Relaxed structures: CuPb2As3

Biaxial strain was applied to CuPb2As3 in the (010) plane. Positive strain is tensile. Indices refer to the conventional cell of the ordered crystal (Cc). The atoms and the rest of the lattice relaxed, so that the only stress is the imposed one.

CuPb2As3 (Cc), relaxed in LDA (SIESTA):
{"group": "Cc", "cell": {"a": 7.351, "b": 12.699, "c": 7.35, "beta": 110.18}, "sites": [["As", "4a", 0.0816, 0.0591, 0.3367], ["As", "4a", 0.1003, 0.2323, 0.8787], ["As", "4a", 0.1582, 0.4153, 0.3805], ["Cu", "4a", 0.0016, 0.0807, 0.0026], ["Pb", "4a", 0.4752, 0.0809, 0.4842], ["Pb", "4a", 0.4918, 0.259, 0.9831]]}

CuPb2As3 (Cc), -1.5% biaxial strain in the (010) plane, relaxed in r2SCAN (our DFT code):
{"group": "Cc", "cell": {"a": 7.304, "b": 12.964, "c": 7.279, "beta": 110.07}, "sites": [["As", "4a", 0.3443, 0.0844, 0.1182], ["As", "4a", 0.3996, 0.2678, 0.6185], ["As", "4a", 0.418, 0.4391, 0.1623], ["Cu", "4a", 0.4992, 0.4202, 0.5017], ["Pb", "4a", 0.0067, 0.2414, 0.5167], ["Pb", "4a", 0.0235, 0.4181, 0.0169]]}

CuPb2As3 (Cc), -1.5% biaxial strain in the (010) plane, relaxed in PBEsol (our DFT code):
{"group": "Cc", "cell": {"a": 7.257, "b": 12.907, "c": 7.25, "beta": 110.15}, "sites": [["As", "4a", 0.3418, 0.0843, 0.1175], ["As", "4a", 0.4014, 0.2683, 0.6193], ["As", "4a", 0.4201, 0.44, 0.1626], ["Cu", "4a", 0.4971, 0.4198, 0.4999], ["Pb", "4a", 0.0071, 0.2417, 0.5178], ["Pb", "4a", 0.0237, 0.4182, 0.017]]}

CuPb2As3 (Cc), -1.5% biaxial strain in the (010) plane, relaxed in HSE06 (our DFT code):
{"group": "Cc", "cell": {"a": 7.29, "b": 12.918, "c": 7.299, "beta": 110.06}, "sites": [["As", "4a", 0.0838, 0.0634, 0.3418], ["As", "4a", 0.1011, 0.2356, 0.8784], ["As", "4a", 0.1523, 0.4157, 0.379], ["Cu", "4a", 0.0029, 0.0814, 0.0005], ["Pb", "4a", 0.4752, 0.081, 0.483], ["Pb", "4a", 0.4935, 0.2576, 0.9831]]}

CuPb2As3 (Cc), -1.5% biaxial strain in the (010) plane, relaxed in LDA (SIESTA):
{"group": "Cc", "cell": {"a": 7.241, "b": 12.878, "c": 7.241, "beta": 110.19}, "sites": [["As", "4a", 0.0795, 0.0588, 0.3379], ["As", "4a", 0.0985, 0.2335, 0.8801], ["As", "4a", 0.1578, 0.4144, 0.382], ["Cu", "4a", 0.0044, 0.0819, 0.0017], ["Pb", "4a", 0.4758, 0.0803, 0.4825], ["Pb", "4a", 0.4928, 0.2596, 0.9817]]}

CuPb2As3 (Cc), +1.5% biaxial strain in the (010) plane, relaxed in r2SCAN (our DFT code):
{"group": "Cc", "cell": {"a": 7.527, "b": 12.652, "c": 7.5, "beta": 110.07}, "sites": [["As", "4a", 0.0849, 0.061, 0.3359], ["As", "4a", 0.1031, 0.2308, 0.8785], ["As", "4a", 0.157, 0.4167, 0.3796], ["Cu", "4a", 0.497, 0.4216, 0.5006], ["Pb", "4a", 0.4757, 0.0823, 0.4859], ["Pb", "4a", 0.4912, 0.2578, 0.9854]]}

CuPb2As3 (Cc), +1.5% biaxial strain in the (010) plane, relaxed in PBEsol (our DFT code):
{"group": "Cc", "cell": {"a": 7.478, "b": 12.561, "c": 7.471, "beta": 110.15}, "sites": [["As", "4a", 0.0832, 0.0598, 0.3351], ["As", "4a", 0.1019, 0.2297, 0.8778], ["As", "4a", 0.1594, 0.417, 0.3798], ["Cu", "4a", 0.498, 0.4214, 0.5025], ["Pb", "4a", 0.4754, 0.0823, 0.4859], ["Pb", "4a", 0.491, 0.2576, 0.9848]]}

CuPb2As3 (Cc), +1.5% biaxial strain in the (010) plane, relaxed in HSE06 (our DFT code):
{"group": "Cc", "cell": {"a": 7.512, "b": 12.633, "c": 7.522, "beta": 110.06}, "sites": [["As", "4a", 0.0884, 0.0633, 0.341], ["As", "4a", 0.1035, 0.2336, 0.8751], ["As", "4a", 0.1518, 0.4166, 0.3762], ["Cu", "4a", 0.4992, 0.4203, 0.5037], ["Pb", "4a", 0.4749, 0.082, 0.4851], ["Pb", "4a", 0.4911, 0.2571, 0.9848]]}

CuPb2As3 (Cc), +1.5% biaxial strain in the (010) plane, relaxed in LDA (SIESTA):
{"group": "Cc", "cell": {"a": 7.461, "b": 12.525, "c": 7.461, "beta": 110.19}, "sites": [["As", "4a", 0.0834, 0.059, 0.3356], ["As", "4a", 0.1017, 0.2311, 0.877], ["As", "4a", 0.1588, 0.4161, 0.3794], ["Cu", "4a", 0.4993, 0.4203, 0.5038], ["Pb", "4a", 0.4749, 0.0814, 0.4859], ["Pb", "4a", 0.4906, 0.2585, 0.9842]]}

CuPb2As3 (Cc), +3% biaxial strain in the (010) plane, relaxed in r2SCAN (our DFT code):
{"group": "Cc", "cell": {"a": 7.638, "b": 12.498, "c": 7.611, "beta": 110.07}, "sites": [["As", "4a", 0.0859, 0.0608, 0.3346], ["As", "4a", 0.1043, 0.2299, 0.8772], ["As", "4a", 0.1577, 0.4171, 0.3789], ["Cu", "4a", 0.4954, 0.4223, 0.5016], ["Pb", "4a", 0.4754, 0.0824, 0.4873], ["Pb", "4a", 0.4903, 0.2577, 0.9864]]}

CuPb2As3 (Cc), +3% biaxial strain in the (010) plane, relaxed in PBEsol (our DFT code):
{"group": "Cc", "cell": {"a": 7.589, "b": 12.38, "c": 7.581, "beta": 110.15}, "sites": [["As", "4a", 0.0844, 0.0592, 0.3336], ["As", "4a", 0.1034, 0.2285, 0.8765], ["As", "4a", 0.1601, 0.4175, 0.3788], ["Cu", "4a", 0.4958, 0.4223, 0.5037], ["Pb", "4a", 0.475, 0.0825, 0.4873], ["Pb", "4a", 0.49, 0.2575, 0.986]]}

CuPb2As3 (Cc), +3% biaxial strain in the (010) plane, relaxed in HSE06 (our DFT code):
{"group": "Cc", "cell": {"a": 7.623, "b": 12.509, "c": 7.633, "beta": 110.06}, "sites": [["As", "4a", 0.0903, 0.0631, 0.3408], ["As", "4a", 0.1046, 0.2328, 0.8736], ["As", "4a", 0.1513, 0.4169, 0.3752], ["Cu", "4a", 0.4979, 0.4209, 0.5051], ["Pb", "4a", 0.4747, 0.0824, 0.486], ["Pb", "4a", 0.4901, 0.257, 0.9852]]}

CuPb2As3 (Cc), +3% biaxial strain in the (010) plane, relaxed in LDA (SIESTA):
{"group": "Cc", "cell": {"a": 7.571, "b": 12.342, "c": 7.572, "beta": 110.19}, "sites": [["As", "4a", 0.0849, 0.0588, 0.3341], ["As", "4a", 0.1034, 0.2297, 0.8757], ["As", "4a", 0.1594, 0.4168, 0.3783], ["Cu", "4a", 0.497, 0.4214, 0.5049], ["Pb", "4a", 0.4744, 0.0819, 0.4874], ["Pb", "4a", 0.4898, 0.2582, 0.9855]]}

CuPb2As3 (Cc), +3% biaxial strain in the (010) plane, other dimensions held, relaxed in r2SCAN (our DFT code):
{"group": "Cc", "cell": {"a": 7.638, "b": 12.802, "c": 7.611, "beta": 110.07}, "sites": [["As", "4a", 0.0856, 0.0614, 0.3361], ["As", "4a", 0.1029, 0.2303, 0.8783], ["As", "4a", 0.1565, 0.4167, 0.3796], ["Cu", "4a", 0.4964, 0.4224, 0.5], ["Pb", "4a", 0.4768, 0.0825, 0.4862], ["Pb", "4a", 0.4905, 0.2577, 0.9857]]}

CuPb2As3 (Cc), +3% biaxial strain in the (010) plane, other dimensions held, relaxed in PBEsol (our DFT code):
{"group": "Cc", "cell": {"a": 7.589, "b": 12.732, "c": 7.581, "beta": 110.15}, "sites": [["As", "4a", 0.0839, 0.0603, 0.335], ["As", "4a", 0.1018, 0.229, 0.8779], ["As", "4a", 0.1588, 0.4169, 0.3801], ["Cu", "4a", 0.497, 0.4224, 0.5014], ["Pb", "4a", 0.4769, 0.0826, 0.4862], ["Pb", "4a", 0.4904, 0.2576, 0.9853]]}

CuPb2As3 (Cc), +3% biaxial strain in the (010) plane, other dimensions held, relaxed in HSE06 (our DFT code):
{"group": "Cc", "cell": {"a": 7.623, "b": 12.763, "c": 7.633, "beta": 110.06}, "sites": [["As", "4a", 0.0896, 0.0641, 0.3416], ["As", "4a", 0.1037, 0.2336, 0.8745], ["As", "4a", 0.1505, 0.4168, 0.3761], ["Cu", "4a", 0.499, 0.4209, 0.5032], ["Pb", "4a", 0.4754, 0.0823, 0.4856], ["Pb", "4a", 0.4906, 0.2569, 0.9848]]}

CuPb2As3 (Cc), +3% biaxial strain in the (010) plane, other dimensions held, relaxed in LDA (SIESTA):
{"group": "Cc", "cell": {"a": 7.571, "b": 12.699, "c": 7.572, "beta": 110.19}, "sites": [["As", "4a", 0.0842, 0.0599, 0.3355], ["As", "4a", 0.1018, 0.2303, 0.8773], ["As", "4a", 0.158, 0.4162, 0.3796], ["Cu", "4a", 0.4984, 0.4216, 0.5025], ["Pb", "4a", 0.4762, 0.082, 0.4861], ["Pb", "4a", 0.4902, 0.2583, 0.9849]]}
